Relaxed structures: ZrCuGa

Films of ZrCuGa with (010) faces were cut to different thicknesses. Each has the bulk's composition, and bare surfaces. Indices refer to the conventional cell of the ordered crystal (Pnma). The in-plane lattice was held at the bulk's, and all atoms relaxed.

The (010) surface of ZrCuGa (Pnma), 4.1 Å film, relaxed in r2SCAN:
12
Lattice="7.2403 0 0 0 6.5256 0 0 0 15.0641" pbc="T T F"
Ga 6.818 1.864 6.28
Ga 4.042 5.127 6.28
Cu 4.211 1.355 6.352
Cu 6.65 4.617 6.352
Zr 1.98 3.24 6.932
Zr 1.64 6.503 6.932
Zr 5.6 0.022 8.132
Zr 5.26 3.285 8.132
Cu 0.59 1.908 8.712
Cu 3.03 5.171 8.712
Ga 3.198 1.399 8.784
Ga 0.422 4.662 8.784

The (010) surface of ZrCuGa (Pnma), 4.1 Å film, relaxed in PBEsol:
12
Lattice="7.1871 0 0 0 6.4615 0 0 0 15.0641" pbc="T T F"
Ga 6.754 1.866 6.272
Ga 4.027 5.097 6.272
Cu 4.161 1.352 6.369
Cu 6.62 4.583 6.369
Zr 1.981 3.202 6.926
Zr 1.612 6.433 6.926
Zr 5.575 0.028 8.138
Zr 5.206 3.259 8.138
Cu 0.567 1.878 8.695
Cu 3.026 5.109 8.695
Ga 3.16 1.364 8.792
Ga 0.433 4.595 8.792

The (010) surface of ZrCuGa (Pnma), 4.1 Å film, relaxed in r2SCAN+rVV10:
12
Lattice="7.2172 0 0 0 6.5036 0 0 0 15.0641" pbc="T T F"
Ga 6.791 1.863 6.277
Ga 4.035 5.115 6.277
Cu 4.196 1.351 6.356
Cu 6.63 4.603 6.356
Zr 1.976 3.227 6.926
Zr 1.632 6.479 6.926
Zr 5.585 0.025 8.138
Zr 5.241 3.277 8.138
Cu 0.588 1.901 8.708
Cu 3.021 5.153 8.708
Ga 3.182 1.389 8.788
Ga 0.426 4.641 8.788

The (010) surface of ZrCuGa (Pnma), 6.2 Å film, relaxed in r2SCAN:
18
Lattice="7.2403 0 0 0 6.5256 0 0 0 17.1283" pbc="T T F"
Ga 6.703 1.961 6.331
Ga 4.158 5.224 6.331
Cu 4.296 1.248 6.494
Cu 6.565 4.51 6.494
Zr 2.081 3.227 6.628
Zr 1.539 6.489 6.628
Ga 3.014 1.336 8.564
Cu 0.578 1.973 8.564
Zr 5.158 3.254 8.564
Ga 0.606 4.599 8.564
Cu 3.042 5.235 8.564
Zr 5.702 6.517 8.564
Zr 2.081 3.227 10.5
Zr 1.539 6.489 10.5
Cu 4.296 1.248 10.634
Cu 6.565 4.51 10.634
Ga 6.703 1.961 10.797
Ga 4.158 5.224 10.797

The (010) surface of ZrCuGa (Pnma), 6.2 Å film, relaxed in PBEsol:
18
Lattice="7.1871 0 0 0 6.4615 0 0 0 17.1283" pbc="T T F"
Ga 6.643 1.946 6.337
Ga 4.138 5.177 6.337
Cu 4.252 1.252 6.498
Cu 6.529 4.483 6.498
Zr 2.079 3.186 6.645
Zr 1.515 6.416 6.645
Ga 2.986 1.3 8.564
Cu 0.564 1.947 8.564
Zr 5.099 3.227 8.564
Ga 0.607 4.531 8.564
Cu 3.03 5.178 8.564
Zr 5.682 6.457 8.564
Zr 2.079 3.186 10.483
Zr 1.515 6.416 10.483
Cu 4.252 1.252 10.63
Cu 6.529 4.483 10.63
Ga 6.643 1.946 10.791
Ga 4.138 5.177 10.791

The (010) surface of ZrCuGa (Pnma), 6.2 Å film, relaxed in r2SCAN+rVV10:
18
Lattice="7.2172 0 0 0 6.5036 0 0 0 17.1283" pbc="T T F"
Ga 6.677 1.958 6.335
Ga 4.149 5.21 6.335
Cu 4.278 1.246 6.497
Cu 6.547 4.498 6.497
Zr 2.08 3.213 6.629
Zr 1.529 6.464 6.629
Ga 3.002 1.325 8.564
Cu 0.574 1.964 8.564
Zr 5.138 3.245 8.564
Ga 0.606 4.577 8.564
Cu 3.035 5.216 8.564
Zr 5.687 6.496 8.564
Zr 2.08 3.213 10.499
Zr 1.529 6.464 10.499
Cu 4.278 1.246 10.631
Cu 6.547 4.498 10.631
Ga 6.677 1.958 10.793
Ga 4.149 5.21 10.793

The (010) surface of ZrCuGa (Pnma), 8.3 Å film, relaxed in r2SCAN:
24
Lattice="7.2403 0 0 0 6.5256 0 0 0 19.1924" pbc="T T F"
Ga 6.721 2.002 6.346
Ga 4.139 5.265 6.346
Cu 4.315 1.271 6.496
Cu 6.546 4.534 6.496
Zr 2.07 3.246 6.616
Zr 1.55 6.509 6.616
Zr 5.709 0.016 8.533
Zr 5.151 3.279 8.533
Ga 2.979 1.379 8.559
Cu 0.594 2.006 8.589
Ga 0.641 4.642 8.559
Cu 3.026 5.269 8.589
Cu 4.214 1.257 10.604
Ga 6.599 1.884 10.633
Cu 6.646 4.52 10.604
Ga 4.261 5.147 10.633
Zr 2.089 3.247 10.66
Zr 1.531 6.509 10.66
Zr 5.69 0.017 12.577
Zr 5.17 3.28 12.577
Cu 0.695 1.992 12.697
Cu 2.925 5.254 12.697
Ga 3.101 1.26 12.846
Ga 0.519 4.523 12.846

The (010) surface of ZrCuGa (Pnma), 8.3 Å film, relaxed in PBEsol:
24
Lattice="7.1871 0 0 0 6.4615 0 0 0 19.1924" pbc="T T F"
Ga 6.661 1.993 6.357
Ga 4.119 5.223 6.357
Cu 4.265 1.284 6.509
Cu 6.516 4.514 6.509
Zr 2.072 3.209 6.634
Zr 1.521 6.439 6.634
Zr 5.684 0.024 8.538
Zr 5.097 3.254 8.538
Ga 2.954 1.342 8.574
Cu 0.591 1.98 8.585
Ga 0.64 4.573 8.574
Cu 3.003 5.21 8.585
Cu 4.184 1.251 10.608
Ga 6.547 1.889 10.618
Cu 6.596 4.482 10.608
Ga 4.234 5.119 10.618
Zr 2.09 3.207 10.655
Zr 1.503 6.438 10.655
Zr 5.666 0.022 12.559
Zr 5.115 3.253 12.559
Cu 0.671 1.947 12.684
Cu 2.923 5.178 12.684
Ga 3.068 1.238 12.835
Ga 0.526 4.469 12.835

The (010) surface of ZrCuGa (Pnma), 8.3 Å film, relaxed in r2SCAN+rVV10:
24
Lattice="7.2172 0 0 0 6.5036 0 0 0 19.1924" pbc="T T F"
Ga 6.694 2.002 6.352
Ga 4.132 5.254 6.352
Cu 4.297 1.273 6.503
Cu 6.528 4.525 6.503
Zr 2.073 3.233 6.619
Zr 1.536 6.485 6.619
Zr 5.695 0.018 8.543
Zr 5.131 3.27 8.543
Ga 2.97 1.367 8.563
Cu 0.592 1.996 8.586
Ga 0.638 4.618 8.563
Cu 3.017 5.248 8.586
Cu 4.201 1.256 10.606
Ga 6.579 1.885 10.63
Zr 2.087 3.233 10.649
Cu 6.625 4.508 10.606
Ga 4.247 5.137 10.63
Zr 1.522 6.485 10.649
Zr 5.681 0.018 12.573
Zr 5.145 3.27 12.573
Cu 0.689 1.979 12.689
Cu 2.92 5.231 12.689
Ga 3.085 1.25 12.84
Ga 0.523 4.502 12.84
